Relaxed structures from a DFT study of interstitial Cu in GaN (P63mc)

They can include metastable forms and reference structures, such as a clean host or a free molecule. Learned potentials proposed many of the starting structures, and made any amorphous part.

A periodic cell (CuGa36N36, charge +1), relaxed in r2SCAN:
73
Lattice="9.5516 0 0 4.7758 8.2719 0 0 0 10.3689" pbc="T T T"
Ga 3.193 1.853 0.013
Ga 6.367 1.853 0.013
Ga 4.78 4.603 0.013
Ga 7.961 4.608 0.017
Ga 11.151 4.609 0.016
Ga 9.556 7.369 0.017
Cu 9.553 0.014 1.351
N 3.204 1.859 1.966
N 6.345 1.86 1.966
N 9.549 1.902 1.983
N 4.776 4.578 1.966
N 7.957 4.605 1.968
N 11.146 4.605 1.967
N 6.41 7.333 1.984
N 12.694 7.337 1.986
N 9.552 7.363 1.967
Ga 4.774 0.925 2.616
Ga 3.181 3.687 2.617
Ga 6.37 3.686 2.618
Ga 9.552 3.723 2.624
Ga 7.989 6.426 2.625
Ga 11.116 6.427 2.624
Ga 1.684 0.981 2.696
Ga 7.865 0.984 2.696
Ga 4.775 6.334 2.697
N 1.604 0.938 4.603
N 4.781 0.933 4.563
N 7.957 0.939 4.603
N 3.19 3.689 4.564
N 6.371 3.69 4.564
N 9.557 3.695 4.565
N 4.782 6.438 4.604
N 7.968 6.445 4.567
N 11.147 6.446 4.566
Ga 3.205 1.861 5.224
Ga 6.356 1.861 5.224
Ga 9.557 1.865 5.211
Ga 4.781 4.591 5.227
Ga 7.961 4.607 5.204
Ga 11.153 4.608 5.203
Ga 6.383 7.362 5.212
Ga 9.557 7.37 5.203
Ga 12.732 7.363 5.212
N 7.954 4.602 7.148
N 11.15 4.602 7.147
N 9.551 7.368 7.147
N 3.191 1.851 7.163
N 6.36 1.852 7.164
N 9.551 1.853 7.157
N 4.776 4.596 7.166
N 6.371 7.361 7.158
N 12.733 7.361 7.158
Ga 1.597 0.933 7.771
Ga 4.776 0.927 7.803
Ga 7.955 0.933 7.772
Ga 3.182 3.686 7.804
Ga 6.369 3.686 7.804
Ga 9.552 3.7 7.768
Ga 4.776 6.438 7.773
Ga 7.969 6.438 7.769
Ga 11.134 6.438 7.768
N 1.605 0.941 9.728
N 7.957 0.941 9.73
N 9.556 3.729 9.72
N 4.781 6.436 9.731
N 7.995 6.429 9.722
N 11.119 6.431 9.72
N 4.781 0.929 9.754
N 3.186 3.69 9.754
N 6.374 3.69 9.754
Ga 9.557 1.929 10.3
Ga 6.435 7.334 10.3
Ga 12.678 7.332 10.298

A periodic cell (CuGa36N36, charge +2, atomic moments summing to 0.9 μB), relaxed in r2SCAN:
73
Lattice="9.5516 0 0 4.7758 8.2719 0 0 0 10.3689" pbc="T T T"
Ga 3.193 1.853 0.009
Ga 6.363 1.855 0.009
Ga 4.78 4.597 0.009
Ga 7.959 4.606 0.011
Ga 11.154 4.607 0.009
Ga 9.557 7.371 0.009
Cu 9.556 0.017 1.34
N 3.202 1.858 1.966
N 6.343 1.862 1.965
N 9.548 1.882 1.969
N 4.776 4.575 1.964
N 7.955 4.604 1.963
N 11.148 4.602 1.963
N 6.391 7.344 1.97
N 9.553 7.367 1.964
N 12.725 7.355 1.973
Ga 4.772 0.928 2.623
Ga 3.182 3.682 2.624
Ga 6.367 3.685 2.624
Ga 9.543 3.722 2.626
Ga 7.984 6.418 2.626
Ga 11.109 6.42 2.627
Ga 1.694 0.988 2.716
Ga 7.842 0.989 2.718
Ga 4.77 6.31 2.718
N 1.604 0.938 4.61
N 4.781 0.936 4.564
N 7.957 0.941 4.61
N 3.192 3.689 4.564
N 6.371 3.691 4.566
N 9.558 3.694 4.559
N 4.783 6.438 4.61
N 7.967 6.449 4.559
N 11.153 6.45 4.557
Ga 3.209 1.864 5.234
Ga 6.353 1.866 5.235
Ga 9.559 1.868 5.223
Ga 4.782 4.588 5.237
Ga 7.961 4.609 5.203
Ga 11.157 4.607 5.202
Ga 6.386 7.365 5.224
Ga 9.56 7.377 5.203
Ga 12.736 7.366 5.225
N 7.954 4.603 7.142
N 11.151 4.603 7.142
N 9.554 7.369 7.142
N 3.189 1.85 7.17
N 6.361 1.853 7.169
N 9.551 1.854 7.165
N 4.776 4.596 7.171
N 6.372 7.361 7.165
N 12.734 7.362 7.164
Ga 1.595 0.932 7.774
Ga 4.775 0.926 7.803
Ga 7.952 0.934 7.774
Ga 3.181 3.686 7.804
Ga 6.37 3.687 7.804
Ga 9.551 3.705 7.762
Ga 4.776 6.436 7.775
Ga 7.973 6.435 7.763
Ga 11.131 6.435 7.763
N 1.597 0.935 9.74
N 7.959 0.94 9.739
N 9.557 3.739 9.715
N 4.782 6.436 9.739
N 8.004 6.424 9.716
N 11.116 6.428 9.718
N 4.779 0.929 9.754
N 3.186 3.689 9.754
N 6.375 3.69 9.754
Ga 9.554 1.942 10.271
Ga 6.446 7.322 10.27
Ga 12.672 7.327 10.271

A periodic cell (CuGa70N70, charge +1), relaxed in r2SCAN:
141
Lattice="9.5516 5.5146 -5.1844 3.1839 11.0292 5.1844 11.1435 -2.7573 5.1844" pbc="T T T"
Cu 9.551 5.517 -3.843
N 7.91 4.567 -3.218
N 11.191 4.568 -3.219
N 9.551 7.41 -3.219
Ga 6.325 3.653 -2.581
Ga 9.551 3.559 -2.511
Ga 7.856 6.493 -2.51
Ga 11.247 6.494 -2.509
N 1.603 0.925 -0.655
N 6.361 3.672 -0.636
N 9.551 3.666 -0.604
N 12.74 3.675 -0.64
N 15.918 3.674 -0.637
N 7.951 6.438 -0.604
N 11.154 6.439 -0.602
N 14.33 6.433 -0.636
N 9.553 9.195 -0.64
N 12.737 9.192 -0.636
N 11.141 11.948 -0.638
Ga 3.195 1.845 -0.003
Ga 6.369 1.834 0.006
Ga 9.549 1.816 0.017
Ga 12.736 1.836 -0.005
Ga 4.773 4.599 0.006
Ga 7.948 4.589 0.01
Ga 11.154 4.589 0.01
Ga 14.328 4.598 0.005
Ga 17.502 4.6 -0.003
Ga 6.347 7.362 0.017
Ga 9.551 7.365 0.011
Ga 12.755 7.364 0.026
Ga 15.921 7.356 0.004
Ga 7.958 10.112 -0.005
Ga 11.145 10.11 0.005
Ga 14.331 10.11 0.004
Ga 12.735 12.857 -0.003
N 12.737 1.843 1.946
N 19.098 7.361 1.948
N 7.964 10.109 1.946
N 17.51 10.11 1.95
N 15.923 12.861 1.948
N 4.79 -0.917 1.953
N 6.377 1.84 1.955
N 9.548 1.838 1.957
N 15.907 1.838 1.951
N 3.22 1.86 1.951
N 1.6 4.608 1.953
N 4.781 4.604 1.955
N 7.955 4.594 1.953
N 11.141 4.596 1.954
N 14.319 4.6 1.954
N 17.475 4.614 1.95
N 6.365 7.351 1.957
N 9.55 7.352 1.954
N 12.738 7.355 1.967
N 15.915 7.358 1.954
N 11.142 10.102 1.954
N 14.329 10.105 1.954
N 12.733 12.828 1.95
N 9.544 12.858 1.951
Ga 4.801 0.919 2.599
Ga 7.962 0.918 2.596
Ga 11.145 0.933 2.571
Ga 14.317 0.917 2.591
Ga 3.195 3.699 2.599
Ga 6.367 3.677 2.597
Ga 9.548 3.679 2.588
Ga 12.731 3.679 2.591
Ga 15.893 3.674 2.595
Ga 4.775 6.438 2.596
Ga 7.959 6.431 2.588
Ga 11.143 6.434 2.592
Ga 14.328 6.436 2.598
Ga 17.502 6.454 2.593
Ga 20.697 6.483 2.599
Ga 6.38 9.187 2.571
Ga 9.551 9.188 2.591
Ga 12.736 9.192 2.598
Ga 15.92 9.192 2.592
Ga 19.1 9.199 2.587
Ga 7.952 11.942 2.591
Ga 11.127 11.929 2.595
Ga 14.34 11.932 2.593
Ga 17.515 11.944 2.587
Ga 15.962 14.685 2.599
N 9.543 -1.833 4.53
N 7.96 0.919 4.548
N 14.326 0.921 4.545
N 11.146 0.968 4.524
N 6.368 3.676 4.547
N 9.55 3.683 4.538
N 12.738 3.684 4.541
N 15.917 3.675 4.544
N 4.777 6.433 4.548
N 7.965 6.428 4.538
N 11.144 6.433 4.543
N 14.329 6.434 4.549
N 17.511 6.433 4.544
N 3.184 9.18 4.53
N 6.411 9.168 4.524
N 9.559 9.189 4.541
N 12.737 9.191 4.549
N 15.92 9.191 4.545
N 19.098 9.186 4.538
N 7.961 11.946 4.545
N 11.141 11.946 4.544
N 14.327 11.947 4.544
N 17.505 11.946 4.538
N 20.653 11.924 4.52
Ga 11.144 -0.837 5.099
Ga 4.846 10.07 5.1
Ga 22.216 12.826 5.1
Ga 9.541 1.856 5.181
Ga 12.747 1.858 5.185
Ga 7.96 4.596 5.183
Ga 11.143 4.596 5.177
Ga 14.325 4.598 5.183
Ga 6.378 7.335 5.181
Ga 9.552 7.352 5.177
Ga 12.733 7.352 5.178
Ga 15.917 7.355 5.179
Ga 7.982 10.111 5.186
Ga 11.144 10.107 5.183
Ga 14.328 10.108 5.179
Ga 17.511 10.11 5.176
Ga 20.684 10.093 5.185
Ga 19.083 12.867 5.185
N 11.142 4.591 7.128
N 14.328 4.596 7.134
N 9.546 7.356 7.128
N 12.729 7.35 7.136
N 15.923 7.352 7.136
N 11.143 10.112 7.134
N 14.328 10.115 7.136
N 17.513 10.112 7.13
Ga 11.128 6.426 7.748
Ga 12.736 3.688 7.778
Ga 14.326 6.432 7.753
Ga 9.561 9.187 7.778
Ga 12.732 9.193 7.753
Ga 15.924 9.194 7.753

A periodic cell (CuGa70N70, charge +2, atomic moments summing to 0.9 μB), relaxed in r2SCAN:
141
Lattice="9.5516 5.5146 -5.1844 3.1839 11.0292 5.1844 11.1435 -2.7573 5.1844" pbc="T T T"
Cu 9.555 5.517 -3.848
N 7.933 4.582 -3.225
N 11.179 4.572 -3.226
N 9.547 7.388 -3.226
Ga 6.322 3.656 -2.578
Ga 9.546 3.545 -2.496
Ga 7.837 6.498 -2.495
Ga 11.253 6.498 -2.494
N 1.598 0.921 -0.647
N 6.366 3.675 -0.64
N 9.551 3.665 -0.598
N 12.736 3.675 -0.642
N 15.915 3.673 -0.637
N 7.949 6.438 -0.598
N 11.152 6.438 -0.595
N 14.328 6.433 -0.636
N 9.551 9.19 -0.643
N 12.736 9.191 -0.636
N 11.139 11.945 -0.637
Ga 3.197 1.845 -0.003
Ga 6.371 1.833 0.006
Ga 9.549 1.811 0.023
Ga 12.735 1.836 -0.003
Ga 4.773 4.6 0.006
Ga 7.95 4.588 0.022
Ga 11.156 4.587 0.021
Ga 14.326 4.598 0.006
Ga 17.497 4.602 -0.005
Ga 6.342 7.363 0.023
Ga 9.552 7.364 0.021
Ga 12.758 7.365 0.032
Ga 15.919 7.356 0.006
Ga 7.957 10.11 -0.004
Ga 11.146 10.106 0.005
Ga 14.331 10.108 0.006
Ga 12.735 12.852 -0.004
N 12.738 1.843 1.946
N 17.472 4.614 1.949
N 19.095 7.356 1.949
N 7.966 10.112 1.945
N 15.919 12.86 1.949
N 4.782 -0.916 1.952
N 6.375 1.84 1.954
N 9.546 1.838 1.96
N 15.912 1.838 1.951
N 3.217 1.857 1.951
N 1.593 4.595 1.953
N 4.779 4.602 1.954
N 7.953 4.593 1.958
N 11.138 4.595 1.96
N 14.316 4.6 1.954
N 6.364 7.35 1.96
N 9.547 7.351 1.96
N 12.735 7.355 1.97
N 15.911 7.357 1.955
N 11.14 10.102 1.953
N 14.326 10.104 1.955
N 17.507 10.108 1.953
N 12.733 12.828 1.95
N 9.55 12.867 1.95
Ga 4.8 0.918 2.601
Ga 7.959 0.917 2.597
Ga 11.144 0.935 2.569
Ga 14.316 0.916 2.592
Ga 3.194 3.698 2.601
Ga 6.364 3.676 2.6
Ga 9.545 3.678 2.595
Ga 12.729 3.678 2.594
Ga 15.886 3.675 2.596
Ga 4.773 6.437 2.598
Ga 7.957 6.43 2.595
Ga 11.141 6.434 2.599
Ga 14.324 6.435 2.6
Ga 17.495 6.457 2.595
Ga 20.686 6.48 2.601
Ga 6.382 9.186 2.57
Ga 9.55 9.188 2.595
Ga 12.735 9.191 2.6
Ga 15.916 9.191 2.594
Ga 19.096 9.197 2.589
Ga 7.951 11.944 2.592
Ga 11.127 11.926 2.597
Ga 14.34 11.927 2.596
Ga 17.512 11.942 2.588
Ga 15.958 14.68 2.6
N 9.542 -1.833 4.535
N 7.959 0.92 4.548
N 14.327 0.92 4.545
N 11.145 0.973 4.523
N 6.366 3.675 4.548
N 9.548 3.683 4.542
N 12.737 3.683 4.543
N 15.916 3.675 4.544
N 4.776 6.433 4.548
N 7.965 6.426 4.542
N 11.143 6.433 4.548
N 17.51 6.432 4.546
N 3.184 9.181 4.536
N 6.418 9.164 4.522
N 9.56 9.188 4.542
N 15.919 9.19 4.547
N 19.097 9.184 4.54
N 7.962 11.947 4.544
N 11.142 11.945 4.544
N 14.326 11.947 4.546
N 17.503 11.945 4.54
N 20.65 11.921 4.521
N 14.328 6.433 4.552
N 12.736 9.191 4.551
Ga 11.141 -0.829 5.083
Ga 4.855 10.062 5.083
Ga 22.211 12.825 5.081
Ga 9.537 1.858 5.181
Ga 12.749 1.859 5.185
Ga 7.958 4.594 5.186
Ga 11.142 4.595 5.18
Ga 14.324 4.598 5.185
Ga 6.379 7.33 5.182
Ga 9.552 7.351 5.18
Ga 12.733 7.351 5.181
Ga 15.916 7.354 5.18
Ga 7.986 10.11 5.186
Ga 11.145 10.105 5.185
Ga 14.328 10.107 5.18
Ga 17.51 10.109 5.177
Ga 20.683 10.09 5.182
Ga 19.08 12.867 5.183
N 11.14 4.588 7.131
N 14.324 4.591 7.137
N 12.728 7.349 7.14
N 15.922 7.349 7.14
N 9.543 7.355 7.131
N 11.14 10.111 7.136
N 14.326 10.115 7.14
N 17.512 10.11 7.132
Ga 11.124 6.424 7.746
Ga 12.73 3.683 7.779
Ga 14.323 6.429 7.753
Ga 9.556 9.186 7.779
Ga 12.729 9.193 7.752
Ga 15.92 9.193 7.753

A periodic cell (CuGa36N36, charge +2, net moment 1 μB), relaxed in HSE06:
73
Lattice="9.5516 0 0 4.7758 8.2719 0 0 0 10.3689" pbc="T T T"
Ga 3.192 1.855 0.011
Ga 6.363 1.857 0.009
Ga 4.78 4.597 0.008
Ga 7.957 4.606 0.009
Ga 11.156 4.607 0.007
Ga 9.558 7.375 0.005
Cu 0.011 0.02 1.326
N 3.203 1.859 1.969
N 6.342 1.863 1.966
N 9.548 1.865 1.962
N 4.775 4.573 1.965
N 7.956 4.603 1.962
N 11.149 4.606 1.963
N 6.374 7.355 1.962
N 9.554 7.368 1.962
N 12.757 7.375 1.964
Ga 4.772 0.93 2.626
Ga 3.182 3.683 2.625
Ga 6.369 3.687 2.624
Ga 9.543 3.719 2.621
Ga 7.982 6.417 2.621
Ga 11.114 6.424 2.624
Ga 1.706 0.996 2.731
Ga 7.83 0.999 2.734
Ga 4.772 6.293 2.733
N 1.602 0.937 4.619
N 4.78 0.938 4.566
N 7.956 0.94 4.618
N 3.192 3.687 4.566
N 6.37 3.689 4.565
N 9.557 3.691 4.554
N 4.782 6.435 4.617
N 7.964 6.449 4.553
N 11.156 6.452 4.55
Ga 3.207 1.864 5.242
Ga 6.35 1.867 5.242
Ga 9.556 1.869 5.231
Ga 4.781 4.582 5.241
Ga 7.96 4.607 5.199
Ga 11.155 4.607 5.198
Ga 6.386 7.36 5.231
Ga 9.557 7.374 5.197
Ga 12.734 7.363 5.231
N 7.953 4.602 7.139
N 11.151 4.603 7.139
N 9.554 7.37 7.138
N 3.185 1.848 7.179
N 6.361 1.85 7.177
N 9.551 1.854 7.173
N 4.775 4.597 7.175
N 6.372 7.359 7.172
N 12.733 7.361 7.172
Ga 1.593 0.929 7.779
Ga 4.775 0.925 7.801
Ga 7.953 0.933 7.777
Ga 3.18 3.687 7.801
Ga 6.371 3.688 7.8
Ga 9.552 3.709 7.754
Ga 4.776 6.434 7.775
Ga 7.979 6.432 7.754
Ga 11.127 6.434 7.755
N 9.557 3.75 9.709
N 4.784 6.444 9.747
N 8.014 6.42 9.71
N 11.108 6.425 9.713
N 1.589 0.928 9.757
N 4.778 0.933 9.755
N 7.965 0.936 9.75
N 3.186 3.688 9.754
N 6.374 3.691 9.752
Ga 9.552 1.961 10.255
Ga 6.461 7.308 10.254
Ga 12.66 7.318 10.251

A periodic cell (CuGa36N36, charge +1), relaxed in HSE06:
73
Lattice="9.5516 0 0 4.7758 8.2719 0 0 0 10.3689" pbc="T T T"
Ga 3.191 1.855 0.013
Ga 6.369 1.855 0.013
Ga 4.781 4.606 0.013
Ga 7.96 4.608 0.017
Ga 11.152 4.607 0.017
Ga 9.556 7.371 0.017
Cu 9.552 0.013 1.341
N 3.205 1.859 1.968
N 6.345 1.861 1.968
N 9.549 1.895 1.983
N 4.775 4.578 1.967
N 7.96 4.605 1.969
N 11.144 4.606 1.969
N 6.405 7.337 1.984
N 12.699 7.34 1.986
N 9.552 7.363 1.968
Ga 4.776 0.925 2.615
Ga 3.18 3.688 2.614
Ga 6.371 3.689 2.615
Ga 9.552 3.716 2.62
Ga 7.985 6.429 2.619
Ga 11.12 6.431 2.619
Ga 1.687 0.984 2.696
Ga 7.863 0.985 2.697
Ga 4.776 6.332 2.696
N 1.605 0.938 4.603
N 4.781 0.936 4.563
N 7.956 0.938 4.604
N 3.19 3.689 4.562
N 6.371 3.689 4.563
N 9.557 3.693 4.564
N 4.781 6.437 4.603
N 7.967 6.447 4.563
N 11.147 6.447 4.563
Ga 3.205 1.862 5.228
Ga 6.355 1.862 5.228
Ga 9.556 1.864 5.215
Ga 4.781 4.59 5.227
Ga 7.961 4.608 5.201
Ga 11.152 4.608 5.201
Ga 6.382 7.361 5.215
Ga 9.557 7.371 5.201
Ga 12.731 7.361 5.215
N 7.955 4.602 7.145
N 11.148 4.602 7.146
N 9.552 7.369 7.146
N 3.189 1.851 7.167
N 6.362 1.851 7.168
N 9.552 1.852 7.162
N 4.776 4.598 7.167
N 6.371 7.36 7.161
N 12.732 7.361 7.162
Ga 1.596 0.932 7.777
Ga 4.776 0.927 7.801
Ga 7.956 0.932 7.777
Ga 3.183 3.688 7.801
Ga 6.37 3.687 7.801
Ga 9.551 3.701 7.767
Ga 4.776 6.439 7.776
Ga 7.972 6.437 7.765
Ga 11.132 6.437 7.766
N 1.602 0.935 9.736
N 7.959 0.936 9.737
N 9.556 3.732 9.72
N 4.781 6.442 9.736
N 8 6.427 9.718
N 11.113 6.427 9.719
N 4.78 0.932 9.754
N 3.188 3.692 9.753
N 6.374 3.691 9.753
Ga 9.557 1.933 10.299
Ga 6.443 7.326 10.298
Ga 12.67 7.325 10.297

A periodic cell (CuGa36N36, net moment 1 μB), relaxed in HSE06:
73
Lattice="9.5516 0 0 4.7758 8.2719 0 0 0 10.3689" pbc="T T T"
Ga 3.191 1.853 0.012
Ga 6.368 1.853 0.012
Ga 4.779 4.604 0.013
Ga 7.96 4.607 0.018
Ga 11.151 4.608 0.018
Ga 9.556 7.37 0.017
Cu 9.554 0.014 1.337
N 3.208 1.862 1.966
N 6.345 1.863 1.966
N 9.551 1.901 1.988
N 4.777 4.578 1.966
N 7.961 4.607 1.969
N 11.146 4.607 1.968
N 6.41 7.336 1.989
N 12.696 7.339 1.99
N 9.553 7.364 1.968
Ga 4.776 0.926 2.614
Ga 3.182 3.689 2.615
Ga 6.372 3.689 2.615
Ga 9.553 3.719 2.625
Ga 7.988 6.429 2.625
Ga 11.119 6.429 2.624
Ga 1.687 0.984 2.694
Ga 7.866 0.984 2.694
Ga 4.776 6.335 2.694
N 1.605 0.938 4.604
N 4.779 0.932 4.562
N 7.954 0.938 4.604
N 3.188 3.689 4.564
N 6.371 3.689 4.564
N 9.555 3.695 4.569
N 4.78 6.435 4.604
N 7.968 6.444 4.569
N 11.144 6.445 4.569
Ga 3.205 1.86 5.224
Ga 6.355 1.861 5.225
Ga 9.555 1.862 5.211
Ga 4.78 4.589 5.225
Ga 7.96 4.607 5.204
Ga 11.151 4.607 5.204
Ga 6.381 7.36 5.211
Ga 9.556 7.37 5.204
Ga 12.731 7.361 5.21
N 7.955 4.603 7.149
N 11.15 4.603 7.148
N 9.552 7.369 7.149
N 3.193 1.853 7.163
N 6.36 1.854 7.164
N 9.552 1.853 7.157
N 4.777 4.595 7.163
N 6.372 7.361 7.157
N 12.733 7.361 7.157
Ga 1.598 0.933 7.773
Ga 4.776 0.928 7.803
Ga 7.955 0.933 7.773
Ga 3.183 3.687 7.803
Ga 6.37 3.687 7.803
Ga 9.552 3.698 7.77
Ga 4.776 6.437 7.772
Ga 7.97 6.439 7.77
Ga 11.135 6.439 7.77
N 1.605 0.939 9.727
N 7.954 0.939 9.728
N 9.555 3.73 9.721
N 4.78 6.434 9.726
N 7.996 6.428 9.721
N 11.115 6.429 9.721
N 4.779 0.93 9.753
N 3.185 3.691 9.753
N 6.374 3.691 9.754
Ga 9.556 1.929 10.301
Ga 6.436 7.329 10.301
Ga 12.675 7.328 10.3

A periodic cell (CuGa36N36, charge +1), relaxed in DD-RSH-CAM:
73
Lattice="9.5516 0 0 4.7758 8.2719 0 0 0 10.3689" pbc="T T T"
Ga 3.191 1.854 0.014
Ga 6.369 1.855 0.015
Ga 4.78 4.605 0.015
Ga 7.961 4.608 0.019
Ga 11.15 4.607 0.018
Ga 9.556 7.37 0.018
Cu 9.552 0.012 1.28
N 3.201 1.858 1.972
N 6.348 1.859 1.972
N 9.549 1.889 1.982
N 4.776 4.582 1.972
N 7.959 4.605 1.972
N 11.145 4.605 1.971
N 6.401 7.339 1.983
N 12.703 7.342 1.984
N 9.552 7.364 1.971
Ga 4.776 0.928 2.615
Ga 3.183 3.687 2.615
Ga 6.37 3.688 2.616
Ga 9.552 3.711 2.619
Ga 7.981 6.433 2.619
Ga 11.124 6.433 2.619
Ga 1.678 0.979 2.69
Ga 7.872 0.98 2.691
Ga 4.776 6.342 2.691
N 1.604 0.938 4.602
N 4.781 0.937 4.566
N 7.957 0.938 4.602
N 3.191 3.689 4.567
N 6.371 3.689 4.567
N 9.557 3.692 4.567
N 4.781 6.439 4.603
N 7.966 6.448 4.567
N 11.148 6.448 4.566
Ga 3.202 1.861 5.226
Ga 6.358 1.861 5.227
Ga 9.556 1.862 5.215
Ga 4.78 4.592 5.227
Ga 7.961 4.608 5.198
Ga 11.152 4.608 5.198
Ga 6.381 7.361 5.215
Ga 9.556 7.371 5.198
Ga 12.731 7.362 5.215
N 7.954 4.602 7.146
N 11.148 4.602 7.146
N 9.551 7.369 7.146
N 3.189 1.851 7.169
N 6.362 1.851 7.17
N 9.551 1.851 7.166
N 4.776 4.598 7.17
N 6.371 7.36 7.166
N 12.732 7.36 7.167
Ga 1.597 0.932 7.78
Ga 4.776 0.928 7.8
Ga 7.956 0.932 7.78
Ga 3.182 3.688 7.8
Ga 6.37 3.688 7.8
Ga 9.552 3.702 7.763
Ga 4.776 6.438 7.78
Ga 7.974 6.436 7.763
Ga 11.13 6.436 7.763
N 1.599 0.934 9.743
N 7.963 0.934 9.744
N 9.556 3.734 9.718
N 4.781 6.445 9.744
N 8.003 6.425 9.718
N 11.111 6.426 9.719
N 4.781 0.931 9.755
N 3.186 3.692 9.756
N 6.376 3.692 9.756
Ga 9.556 1.942 10.296
Ga 6.45 7.321 10.296
Ga 12.662 7.32 10.295

A periodic cell (CuGa36N36, net moment 1 μB), relaxed in DD-RSH-CAM:
73
Lattice="9.5516 0 0 4.7758 8.2719 0 0 0 10.3689" pbc="T T T"
Ga 3.19 1.853 0.013
Ga 6.369 1.853 0.013
Ga 4.779 4.605 0.014
Ga 7.96 4.607 0.018
Ga 11.151 4.608 0.017
Ga 9.556 7.37 0.017
Cu 9.554 0.013 1.314
N 3.206 1.861 1.968
N 6.346 1.862 1.968
N 9.551 1.896 1.985
N 4.777 4.58 1.969
N 7.961 4.607 1.97
N 11.145 4.607 1.969
N 6.406 7.339 1.985
N 12.7 7.341 1.986
N 9.553 7.364 1.969
Ga 4.777 0.926 2.615
Ga 3.182 3.688 2.615
Ga 6.372 3.689 2.616
Ga 9.553 3.716 2.622
Ga 7.985 6.431 2.622
Ga 11.122 6.431 2.622
Ga 1.684 0.982 2.694
Ga 7.868 0.983 2.694
Ga 4.776 6.337 2.694
N 1.605 0.938 4.605
N 4.78 0.933 4.564
N 7.954 0.938 4.605
N 3.189 3.689 4.565
N 6.37 3.689 4.565
N 9.556 3.693 4.568
N 4.78 6.436 4.605
N 7.967 6.445 4.568
N 11.145 6.445 4.567
Ga 3.204 1.86 5.226
Ga 6.355 1.86 5.226
Ga 9.555 1.862 5.212
Ga 4.78 4.59 5.226
Ga 7.961 4.607 5.202
Ga 11.151 4.607 5.201
Ga 6.381 7.361 5.212
Ga 9.556 7.37 5.202
Ga 12.731 7.361 5.212
N 7.955 4.603 7.147
N 11.15 4.603 7.147
N 9.552 7.37 7.147
N 3.191 1.853 7.166
N 6.361 1.853 7.167
N 9.552 1.853 7.16
N 4.777 4.597 7.166
N 6.371 7.361 7.16
N 12.733 7.361 7.159
Ga 1.597 0.932 7.777
Ga 4.776 0.928 7.803
Ga 7.956 0.932 7.777
Ga 3.183 3.687 7.803
Ga 6.37 3.687 7.804
Ga 9.552 3.7 7.767
Ga 4.776 6.438 7.776
Ga 7.971 6.438 7.767
Ga 11.134 6.438 7.767
N 1.601 0.936 9.735
N 7.959 0.936 9.735
N 9.555 3.736 9.718
N 4.78 6.439 9.734
N 8.001 6.425 9.718
N 11.11 6.426 9.718
N 4.78 0.931 9.755
N 3.186 3.691 9.755
N 6.373 3.691 9.755
Ga 9.556 1.938 10.298
Ga 6.444 7.324 10.298
Ga 12.667 7.324 10.297

A periodic cell (CuGa36N36, charge +2, net moment 1 μB), relaxed in HSE06:
73
Lattice="9.5516 0 0 4.7758 8.2719 0 0 0 10.3689" pbc="T T T"
Ga 3.18 1.845 0.044
Ga 6.348 1.855 0.029
Ga 4.772 4.58 0.026
Ga 7.954 4.603 0.022
Ga 11.156 4.608 0.021
Ga 9.559 7.374 0.019
Cu 0.024 0.024 1.088
N 3.195 1.855 1.988
N 6.351 1.86 1.98
N 9.546 1.868 1.976
N 4.777 4.583 1.978
N 7.96 4.61 1.969
N 11.16 4.619 1.97
N 6.366 7.358 1.973
N 9.568 7.373 1.969
N 12.809 7.406 1.956
Ga 4.776 0.94 2.633
Ga 3.191 3.683 2.632
Ga 6.37 3.688 2.626
Ga 9.556 3.724 2.626
Ga 7.989 6.433 2.624
Ga 11.141 6.443 2.619
Ga 1.667 0.981 2.709
Ga 7.887 1.009 2.709
Ga 4.801 6.338 2.711
N 1.597 0.935 4.612
N 4.777 0.942 4.577
N 7.96 0.943 4.614
N 3.193 3.684 4.575
N 6.371 3.689 4.569
N 9.561 3.695 4.565
N 4.786 6.438 4.614
N 7.967 6.454 4.562
N 11.166 6.459 4.552
Ga 3.195 1.857 5.242
Ga 6.355 1.864 5.235
Ga 9.557 1.868 5.227
Ga 4.781 4.587 5.233
Ga 7.958 4.608 5.192
Ga 11.161 4.611 5.192
Ga 6.383 7.363 5.227
Ga 9.562 7.378 5.192
Ga 12.743 7.37 5.226
N 7.949 4.599 7.138
N 11.15 4.604 7.139
N 9.553 7.367 7.138
N 3.169 1.838 7.194
N 6.354 1.849 7.179
N 9.546 1.855 7.183
N 4.77 4.586 7.175
N 6.37 7.353 7.182
N 12.732 7.359 7.178
Ga 9.55 3.716 7.746
Ga 7.983 6.428 7.746
Ga 11.124 6.432 7.75
Ga 1.575 0.919 7.79
Ga 4.768 0.923 7.805
Ga 7.947 0.933 7.772
Ga 3.175 3.68 7.805
Ga 6.368 3.684 7.803
Ga 4.773 6.423 7.768
N 9.555 3.764 9.707
N 4.779 6.424 9.745
N 8.025 6.41 9.708
N 11.104 6.421 9.715
N 1.549 0.904 9.811
N 4.763 0.926 9.761
N 7.956 0.936 9.756
N 3.173 3.675 9.761
N 6.375 3.687 9.759
Ga 12.647 7.304 10.233
Ga 9.52 2.004 10.267
Ga 6.477 7.256 10.258
